Relaxed structures: HfZr3O8

One point defect at a time was put into HfZr3O8: O vacancy (site 1 of 3); O vacancy (site 3 of 3). The perfect cell has 24 atoms. Its lattice was held, and the atoms relaxed.

A neutral O vacancy (site 1 of 3) in HfZr3O8 (Immm), 24-atom cell, relaxed in PBE (VASP):
23
Lattice="0 6.512 0 0 0 -6.914 -6.9215 0 0" pbc="T T T"
Zr -3.461 1.625 -6.886
Zr -3.461 4.887 -6.886
O -3.461 3.256 -5.551
O -3.461 0 -5.535
O 0 3.256 -4.851
O 0 0 -4.768
Zr 0 1.635 -3.483
Zr 0 4.877 -3.483
Hf -3.461 0 -3.414
O -4.807 1.617 -3.44
O -2.114 1.617 -3.44
Zr -3.461 3.256 -3.425
O -4.807 4.895 -3.44
O -2.114 4.895 -3.44
O 0 3.256 -2.12
O -3.461 0 -1.326
O -3.461 3.256 -1.32
Zr 0 0 -0.059
O -5.586 1.628 -0.029
O -1.335 1.628 -0.029
Hf 0 3.256 -0.045
O -5.586 4.884 -0.029
O -1.335 4.884 -0.029

A neutral O vacancy (site 3 of 3) in HfZr3O8 (Immm), 24-atom cell, relaxed in PBE (VASP):
23
Lattice="0 6.512 0 0 0 -6.914 -6.9215 0 0" pbc="T T T"
Zr 0 0 -6.866
O -5.572 1.652 -6.904
O -1.349 1.652 -6.904
Hf 0 3.256 -6.886
O -5.572 4.86 -6.904
O -1.349 4.86 -6.904
O -3.461 3.256 -5.59
O 0 0 -4.777
O 0 3.256 -4.788
Hf -3.461 0 -3.473
O -4.797 1.598 -3.486
O -2.124 1.598 -3.486
Zr -3.461 3.256 -3.493
O -4.797 4.914 -3.486
O -2.124 4.914 -3.486
Zr 0 1.626 -3.43
Zr 0 4.886 -3.43
O 0 0 -2.088
O 0 3.256 -2.087
O -3.461 3.256 -1.388
O -3.461 0 -1.341
Zr -3.461 1.636 -0.018
Zr -3.461 4.876 -0.018
